Crystal record: Mg2ZnPb2 (P2/c)

Mg2ZnPb2 was modelled from Mg2ZnSn2 (P2/c; itself made from AuSn4 by substitution) by replacing Sn by Pb.

Structure relaxed by PBEsol in our DFT code. Relaxed separately: the machine-learned potential PET-OMAD-S and r2SCAN (our DFT code).

Computing times, on virtual CPUs of a shared Intel Xeon (Granite Rapids) server
Method | k-points | One run
PBEsol (our DFT code) | 5×5×5 | 1.9 min on 1 CPU
r2SCAN (our DFT code) | 5×5×5 | 67 s on 1 CPU
PET-OMAD-S | n/a | under 1 s on 1 CPU
One run is the wall time to compute the 10-atom cell from scratch, at fixed geometry with those k-points, plus any analysis of its bands, orbitals and charges, which differs between methods.

A machine-learned potential finds that this structure, once disturbed, distorts and gains at least 46 meV per atom. The density of states is a broadened average over interpolated bands, and can be 20% or more from the value at the Fermi level itself.

The crystal is monoclinic (P2/c). Its primitive cell in extended XYZ format, in Å:
10
Lattice="7.0735 0 -0.4992 0 6.2187 0 -3.5999 0 5.9456" pbc="T T T"
Mg -0.364 3.677 3.204
Mg 2.038 3.677 5.215
Mg 1.436 2.542 0.231
Mg 3.838 2.542 2.242
Zn -2.7 4.634 4.459
Zn -0.9 1.585 1.486
Pb 1.012 5.614 1.254
Pb 2.461 0.605 4.192
Pb 4.261 5.614 1.22
Pb -0.788 0.605 4.227

At 0 K, PET-OMAD-S finds it unstable against strain. In PBEsol it is unstable against its elements.

Formation energy (eV/atom): PBEsol gives 0.071, PET-OMAD-S gives 0.063, r2SCAN gives 0.078
Volume per atom (Å³): PBEsol gives 25.04, PET-OMAD-S gives 24.95, r2SCAN gives 25.64
Density of states at E_F (states/eV per atom): PBEsol gives 0.42, r2SCAN gives 0.41

It has no band gap in PBEsol. Local-orbital PBE in the program CP2K has no result, as its relaxation didn't settle in 14 steps.